Relaxed structures: CrOF3

One point defect at a time was put into CrOF3: O vacancy; F vacancy (site 2 of 3). The perfect cell has 40 atoms. Its lattice was held, and the atoms relaxed.

CrOF3 (P41), spin-polarized, relaxed in HSE06:
{"group": "P4_1", "cell": {"a": 5.4, "c": 9.109}, "sites": [["Cr", "4a", 0.039, 0.3662, 0.9947], ["F", "4a", 0.0701, 0.8517, 0.6507], ["F", "4a", 0.0706, 0.589, 0.129], ["F", "4a", 0.2543, 0.5258, 0.8858], ["O", "4a", 0.2041, 0.5819, 0.4213]]}

CrOF3 (P41), spin-polarized, relaxed in PBEsol:
{"group": "P4_1", "cell": {"a": 5.233, "c": 8.938}, "sites": [["Cr", "4a", 0.0638, 0.377, 0.9984], ["F", "4a", 0.0603, 0.8293, 0.6623], ["F", "4a", 0.0827, 0.6261, 0.1252], ["F", "4a", 0.2809, 0.5383, 0.8775], ["O", "4a", 0.1906, 0.5857, 0.4181]]}

CrOF3 (P41), spin-polarized, relaxed in r2SCAN+rVV10:
{"group": "P4_1", "cell": {"a": 5.095, "c": 8.784}, "sites": [["Cr", "4a", 0.0697, 0.3925, 0.0011], ["F", "4a", 0.0663, 0.8181, 0.663], ["F", "4a", 0.0724, 0.6564, 0.1261], ["F", "4a", 0.2978, 0.5596, 0.8777], ["O", "4a", 0.1858, 0.5741, 0.4136]]}

A neutral O vacancy in CrOF3 (P41), 40-atom cell, spin-polarized, relaxed in HSE06:
39
Lattice="-5.3998 5.3998 0 -5.3998 -5.3998 0 5.3998 0 9.1094" pbc="T T T"
Cr -5.053 -3.326 0.019
F -5.029 3.188 1.136
F -4.806 -2.105 1.209
F -8.198 1.4 1.183
F -2.811 1.492 1.247
O -7.652 -1.104 1.447
F -5.744 0.786 1.363
F -0.271 0.963 1.449
O -2.062 -0.888 1.615
Cr -7.379 0.185 2.164
Cr -1.924 0.426 2.334
F -3.219 -5.066 3.362
F -3.247 0.419 3.44
F -1.479 -2.755 3.486
F -1.403 2.364 3.46
F -6.268 -0.404 3.569
F -0.814 -0.321 3.798
O -4.395 3.095 3.819
Cr -0.291 -1.979 4.503
Cr -0.782 3.449 4.807
F -0.547 -3.183 5.712
F -2.789 -1.396 5.68
F -0.248 2.061 5.748
F -2.438 3.897 5.677
F 0.453 -0.921 5.989
O -3.271 1.098 6.038
F -5.191 -0.779 6.062
O 2.29 0.959 6.121
Cr -3.53 -0.208 6.734
Cr 2.018 -0.33 6.83
F -2.233 -0.41 7.855
F 1.479 -2.484 8.037
F 3.29 -0.502 7.966
F 1.46 2.776 8.082
F 0.921 0.301 8.226
F -4.553 0.452 8.255
O -1.014 2.169 8.344
O -0.977 -3.023 8.489
Cr 0.281 1.94 9.064

A neutral O vacancy in CrOF3 (P41), 40-atom cell, spin-polarized, relaxed in PBEsol:
39
Lattice="-5.233 5.233 0 -5.233 -5.233 0 5.233 0 8.9382" pbc="T T T"
Cr -4.825 -3.229 0.037
F -8.041 1.48 1.117
F -2.824 1.509 1.14
F -4.8 3.323 1.094
F -4.702 -1.936 1.182
O -7.371 -0.999 1.411
F -5.532 0.933 1.448
O -2.088 -0.913 1.528
F -0.267 0.926 1.464
Cr -7.186 0.309 2.174
Cr -1.958 0.419 2.267
F -3.253 -4.857 3.317
F -3.311 0.422 3.347
F -1.438 2.311 3.332
F -1.553 -2.773 3.371
F -6.09 -0.329 3.584
F -0.904 -0.299 3.744
O -4.31 3.028 3.734
Cr -0.401 -1.98 4.46
Cr -0.768 3.306 4.71
F -2.516 -1.478 5.545
F -2.404 3.673 5.543
F -0.54 -3.29 5.585
F -0.228 1.879 5.565
O -3.094 1.01 5.92
F 0.317 -0.96 5.956
F -4.982 -0.851 5.968
O 2.152 0.905 5.971
Cr -3.293 -0.317 6.65
Cr 1.948 -0.389 6.754
F -1.945 -0.432 7.73
F 3.312 -0.476 7.806
F 1.518 2.811 7.846
F 1.525 -2.36 7.851
F 0.924 0.298 8.177
F -4.302 0.354 8.155
O -0.945 2.157 8.177
O -0.925 -3.014 8.263
Cr 0.374 1.996 8.93

A neutral O vacancy in CrOF3 (P41), 40-atom cell, spin-polarized, relaxed in r2SCAN:
39
Lattice="-5.1533 5.1533 0 -5.1533 -5.1533 0 5.1533 0 8.8711" pbc="T T T"
Cr -4.766 2.034 0.013
Cr -4.752 -3.138 0.05
F -7.996 1.513 1.102
F -2.878 1.511 1.136
F -4.743 3.375 1.105
F -4.695 -1.837 1.202
O -7.308 -0.953 1.404
F -0.301 0.915 1.425
F -5.484 0.966 1.436
O -2.106 -0.909 1.469
Cr -7.138 0.343 2.181
Cr -1.993 0.394 2.253
F -3.321 -4.781 3.291
F -3.36 0.321 3.32
F -1.49 2.202 3.289
F -1.574 -2.827 3.353
F -6.056 -0.324 3.574
F -0.927 -0.34 3.687
O -4.252 2.942 3.691
Cr -0.408 -2.015 4.444
Cr -0.713 3.197 4.646
F -0.466 -3.357 5.545
F -2.327 -1.514 5.547
F -0.223 1.744 5.522
F -2.328 3.565 5.547
F 0.325 -0.979 5.909
F -4.807 -0.898 5.879
O 2.153 0.888 5.887
O -2.963 0.968 5.859
Cr -3.156 -0.331 6.626
Cr 1.953 -0.375 6.707
F -1.812 -0.373 7.721
F 3.335 -0.391 7.748
F 1.544 -2.249 7.818
F 1.548 2.862 7.798
F 0.924 0.336 8.1
F -4.209 0.372 8.067
O -0.91 2.199 8.105
O -0.905 -2.926 8.17

A neutral O vacancy in CrOF3 (P41), 40-atom cell, spin-polarized, relaxed in r2SCAN+rVV10:
39
Lattice="-5.0946 5.0946 0 -5.0946 -5.0946 0 5.0946 0 8.7843" pbc="T T T"
Cr -4.721 2.032 0.014
Cr -4.71 -3.083 0.054
F -7.932 1.524 1.089
F -2.875 1.509 1.125
F -4.717 3.379 1.1
F -4.678 -1.782 1.211
O -7.26 -0.948 1.391
O -2.116 -0.922 1.431
F -0.312 0.897 1.406
F -5.435 0.96 1.422
Cr -7.088 0.346 2.171
Cr -1.998 0.372 2.229
F -1.497 2.162 3.25
F -3.339 -4.725 3.272
F -1.577 -2.821 3.321
F -3.366 0.277 3.298
F -6.002 -0.316 3.553
F -0.922 -0.346 3.645
O -4.186 2.886 3.631
Cr -0.391 -2.015 4.403
Cr -0.677 3.14 4.59
F -0.419 -3.364 5.499
F -2.264 -1.526 5.502
F -0.192 1.684 5.463
F -2.28 3.505 5.499
F 0.333 -0.97 5.845
F -4.735 -0.892 5.819
O 2.165 0.896 5.815
O -2.89 0.961 5.791
Cr 1.96 -0.362 6.644
Cr -3.089 -0.33 6.572
F 1.543 -2.199 7.747
F -1.743 -0.351 7.668
F 3.345 -0.36 7.684
F 1.549 2.857 7.72
F 0.919 0.341 8.022
F -4.156 0.373 7.99
O -0.914 2.194 8.002
O -0.912 -2.873 8.07

A neutral F vacancy (site 2 of 3) in CrOF3 (P41), 40-atom cell, spin-polarized, relaxed in HSE06:
39
Lattice="-5.3998 5.3998 0 -5.3998 -5.3998 0 5.3998 0 9.1094" pbc="T T T"
Cr -4.722 -3.349 0.117
O -5.798 -2.365 0.568
F -2.662 1.306 1.114
F -8.451 1.529 1.14
F -4.963 3.067 1.131
F -5.948 0.789 1.351
O -2.164 -1.169 1.471
F -0.237 0.705 1.496
O -7.908 -0.941 1.628
Cr -1.869 0.141 2.151
Cr -7.542 0.361 2.27
F -3.121 0.378 3.322
F -1.437 -2.945 3.446
F -3.36 -4.781 3.45
F -1.498 2.644 3.465
O -4.463 -2.06 3.665
F -0.819 -0.509 3.683
F -6.415 -0.277 3.654
O -4.367 2.972 3.876
Cr -0.284 -2.111 4.521
Cr -5.736 -1.91 4.452
F -0.334 2.196 5.585
F -0.558 -3.307 5.73
F -2.493 3.931 5.73
F -2.673 -1.441 5.757
F -5.107 -0.785 5.884
F 0.354 -1.006 5.954
O -3.155 1.071 5.991
O 2.1 0.898 6.146
Cr -3.48 -0.207 6.708
Cr 1.993 -0.432 6.838
F -2.28 -0.38 7.941
F 3.31 -0.41 7.947
F 1.59 -2.39 7.963
F 1.432 2.686 8.038
F -4.617 0.438 8.09
F 0.839 0.232 8.308
O -1.04 2.175 8.286
Cr 0.239 1.875 9.012

A neutral F vacancy (site 2 of 3) in CrOF3 (P41), 40-atom cell, spin-polarized, relaxed in PBEsol:
39
Lattice="-5.233 5.233 0 -5.233 -5.233 0 5.233 0 8.9382" pbc="T T T"
Cr -4.606 -3.266 0.075
O -5.791 -2.295 0.225
F -2.76 1.408 1.072
F -4.769 3.214 1.103
F -2.982 -3.632 1.169
O -2.165 -1.071 1.425
F -5.633 0.875 1.42
O -7.557 -0.882 1.526
F -0.271 0.801 1.485
Cr -1.937 0.255 2.151
Cr -7.283 0.414 2.282
F -3.259 0.397 3.267
F -1.539 2.451 3.313
F -3.354 -4.725 3.412
F -1.513 -2.892 3.367
O -4.315 -2.117 3.591
F -0.913 -0.395 3.663
F -6.192 -0.286 3.673
O -4.29 2.974 3.786
Cr -5.615 -1.982 4.387
Cr -0.39 -2.034 4.494
F -0.414 1.903 5.464
F -0.53 -3.322 5.643
F -2.421 -1.493 5.57
F -2.376 3.734 5.575
O -3.1 0.987 5.849
F -4.931 -0.953 5.862
F 0.301 -0.976 5.937
O 2.081 0.921 5.978
Cr -3.294 -0.325 6.606
Cr 1.991 -0.417 6.708
F 1.649 -2.355 7.815
F -2.02 -0.376 7.775
F 3.353 -0.382 7.775
F 1.529 2.729 7.843
F -4.42 0.326 8.008
O -0.938 2.13 8.141
F 0.914 0.23 8.196
Cr 0.367 1.916 8.903

A neutral F vacancy (site 2 of 3) in CrOF3 (P41), 40-atom cell, spin-polarized, relaxed in r2SCAN:
39
Lattice="-5.1533 5.1533 0 -5.1533 -5.1533 0 5.1533 0 8.8711" pbc="T T T"
Cr -4.56 -3.176 0.041
O -5.771 -2.227 0.144
F -2.849 1.462 1.096
F -4.753 3.281 1.107
F -2.961 -3.549 1.172
O -2.223 -1.011 1.401
F -5.549 0.89 1.408
O -7.467 -0.873 1.491
F -0.337 0.833 1.459
Cr -1.988 0.29 2.159
Cr -7.202 0.403 2.273
F -3.322 0.369 3.274
F -1.569 2.316 3.304
F -3.377 -4.713 3.386
F -1.534 -2.902 3.357
O -4.277 -2.149 3.55
F -0.946 -0.395 3.625
F -6.114 -0.321 3.639
O -4.238 2.921 3.725
Cr -5.552 -2.023 4.38
Cr -0.392 -2.029 4.475
F -0.391 1.765 5.44
F -2.299 -1.524 5.534
F -2.255 3.642 5.532
F -0.459 -3.34 5.614
F -4.821 -1.001 5.826
O -3.032 0.939 5.801
F 0.331 -0.961 5.879
O 2.114 0.914 5.905
Cr -3.186 -0.355 6.585
Cr 2.023 -0.403 6.665
F 1.662 -2.267 7.729
F -1.87 -0.324 7.711
F 3.398 -0.327 7.721
F 1.567 2.799 7.796
F -4.293 0.297 7.982
F 0.948 0.267 8.119
O -0.887 2.144 8.063
Cr 0.396 1.957 8.859
